Relaxed structures: Ba2SnO4

In Ba2SnO4, a fraction x of the Sn atoms was replaced by Hf. Every composition used one cell of 14 atoms with 2 of these sites, and the atoms and the lattice relaxed.

Ba4HfSnO8 (Cmmm), relaxed in PBEsol (VASP):
{"group": "Cmmm", "cell": {"a": 5.847, "b": 13.281, "c": 5.844}, "sites": [["Ba", "4i", 0, 0.353, 0], ["Ba", "4j", 0, 0.1473, 0.5], ["Hf", "2a", 0, 0, 0], ["O", "4i", 0, 0.1575, 0], ["O", "4j", 0, 0.3429, 0.5], ["O", "8o", 0.2484, 0, 0.2493], ["Sn", "2c", 0, 0.5, 0.5]]}
